Crystal record: GeSi7C8 (Pm)

This crystal was built from SnSi7C8 (Pm; itself made from SiC by substitution) by replacing Sn by Ge.

Method
r2SCAN: meta-GGA DFT (VASP), gave the structure
HSE06@PBE: hybrid DFT (GPAW), at the r2SCAN geometry
PBE: plane-wave DFT (GPAW), relaxed for itself

Computing times, on virtual CPUs of a shared server
Method | k-points | One run
r2SCAN (VASP) | 5×8×3 | not given
PBE (GPAW) | 5×8×3 | 4.8 min on 2 CPUs
TPSS (VASP) | 5×8×3 | not given
HSE06@PBE (GPAW) | 3×5×2 | 1.7 min on 4 CPUs
One run is the wall time to compute the 16-atom cell from scratch, at fixed geometry with those k-points, plus any analysis of its bands, orbitals and charges, which differs between methods.

The HSE06@PBE k-mesh misses a band edge, which was reached by a step of 0.55 eV along the r2SCAN bands. The formation energy's elemental references include diamond-cubic C.

Structure
Monoclinic, Pm (No. 6), with a = 5.362 Å, b = 3.096 Å, c = 10.137 Å, β = 90.0°
C 1b (0.833, 1/2, 0.2486), 1a (0.667, 0, 3/4), 1a (0.990, 0, 0.4945), 1a (0.999, 0, 0.0009), 1a (0.334, 0, 0.2502), 1b (0.166, 1/2, 0.7569), 1b (0.510, 1/2, 0.4974), 1b (0.501, 1/2, 0.0001)
Si 1b (0.833, 1/2, 0.0625), 1a (0.667, 0, 0.5614), 1a (0.999, 0, 0.3098), 1a (0.999, 0, 0.8149), 1a (0.334, 0, 0.0624), 1b (0.502, 1/2, 0.3111), 1b (0.501, 1/2, 0.8133)
Ge 1b (0.166, 1/2, 0.5620)

Properties
Method | Band gap (eV) | Formation energy (eV/atom) | Volume per atom (Å³) | Harmonic-mean hole mass (m_e)
r2SCAN | 2.49 | −0.272 | 10.52 | 0.65
HSE06@PBE | 3.06 | n/a | n/a | n/a
PBE | 2.10 | −0.161 | 10.77 | 0.65

In r2SCAN the gap is nearly direct; the valence edge is mainly C p; the conduction edge is mainly C s and Si p. The tight-binding model GFN1-xTB disagrees on the harmonic-mean hole mass, giving 1.03 m_e.

Stability
At 0 K, the machine-learned potential PET-OMAD-S finds no imaginary vibration in a supercell of 64 atoms.